Relaxed structures: PtNiSi2

A uniaxial stress strained PtNiSi2 along [100]. Positive strain is tensile. Indices refer to the conventional cell of the ordered crystal (Pmn21). The atoms and the rest of the lattice relaxed, so that the only stress is the imposed one.

PtNiSi2 (Pmn21), -1.2% uniaxial strain along [100], relaxed in PBEsol (VASP):
{"group": "Pmn2_1", "cell": {"a": 3.457, "b": 5.362, "c": 5.785}, "sites": [["Ni", "2a", 0, 0.2538, 0.6927], ["Pt", "2a", 0, 0.7583, 0.8151], ["Si", "2a", 0, 0.4273, 0.0791], ["Si", "2a", 0, 0.9211, 0.4132]]}

PtNiSi2 (Pmn21), +1.2% uniaxial strain along [100], relaxed in PBEsol (VASP):
{"group": "Pmn2_1", "cell": {"a": 3.541, "b": 5.32, "c": 5.725}, "sites": [["Ni", "2a", 0, 0.2535, 0.6925], ["Pt", "2a", 0, 0.7581, 0.8149], ["Si", "2a", 0, 0.4266, 0.084], ["Si", "2a", 0, 0.9215, 0.4087]]}

PtNiSi2 (Pmn21), +2.4% uniaxial strain along [100], relaxed in PBEsol (VASP):
{"group": "Pmn2_1", "cell": {"a": 3.583, "b": 5.3, "c": 5.696}, "sites": [["Ni", "2a", 0, 0.2534, 0.6924], ["Pt", "2a", 0, 0.7581, 0.8148], ["Si", "2a", 0, 0.4263, 0.0865], ["Si", "2a", 0, 0.9218, 0.4064]]}

PtNiSi2 (Pmn21), +2.4% uniaxial strain along [100], other dimensions held, relaxed in PBEsol (VASP):
{"group": "Pmn2_1", "cell": {"a": 3.583, "b": 5.34, "c": 5.754}, "sites": [["Ni", "2a", 0, 0.2521, 0.6933], ["Pt", "2a", 0, 0.7567, 0.8136], ["Si", "2a", 0, 0.4272, 0.0849], ["Si", "2a", 0, 0.9237, 0.4082]]}
